Ag3Cu3Al (R3m)

The starting structure is that of Cu (Fm-3m), with 3/7 of the Cu replaced by Ag and 1/7 of the Cu replaced by Al in one ordered arrangement.

How was it computed?
We optimised the atoms and lattice with plane-wave PBEsol in VASP, keeping the symmetry. For comparison we relaxed it with the machine-learned potential SevenNet-l3i5 and r2SCAN (VASP).

Computing times, on virtual CPUs of a shared Intel Xeon server
Method | k-points | One run
PBEsol (VASP) | 15×15×15 | 1.7 min on 16 CPUs
r2SCAN (VASP) | 15×15×15 | 6.7 min on 16 CPUs
SevenNet-l3i5 | n/a | under 1 s on 1 CPU
One run is the wall time to compute the 7-atom cell from scratch, at fixed geometry with those k-points, plus any analysis of its bands, orbitals and charges, which differs between methods.

The density of states is a broadened average over interpolated bands, and can be 20% or more from the value at the Fermi level itself.

Where are the atoms?
data_Ag3Cu3Al
_symmetry_space_group_name_H-M 'R3m'
_symmetry_Int_Tables_number 160
_cell_length_a 2.773
_cell_length_b 2.773
_cell_length_c 45.108
_cell_angle_alpha 90
_cell_angle_beta 90
_cell_angle_gamma 120
loop_
_atom_site_label
_atom_site_fract_x
_atom_site_fract_y
_atom_site_fract_z
Al1 0 0 0.7135
Cu1 0 0 0.003
Cu2 0 0 0.424
Cu3 0 0 0.5735
Ag1 0 0 0.1388
Ag2 0 0 0.8591
Ag3 0 0 0.288

What is known of its stability?
At 0 K, SevenNet-l3i5 finds no imaginary vibration in a supercell of 28 atoms. In PBEsol it is unstable against its elements.

What does the calculation predict?
Method | Formation energy (eV/atom) | Volume per atom (Å³) | Bulk modulus (GPa) | Density of states at E_F (states/eV per atom)
PBEsol | 0.029 | 14.30 | n/a | 0.27
SevenNet-l3i5 | 0.012 | 15.11 | 102 | n/a
r2SCAN | n/a | 14.63 | n/a | 0.26

It has no band gap in PBEsol.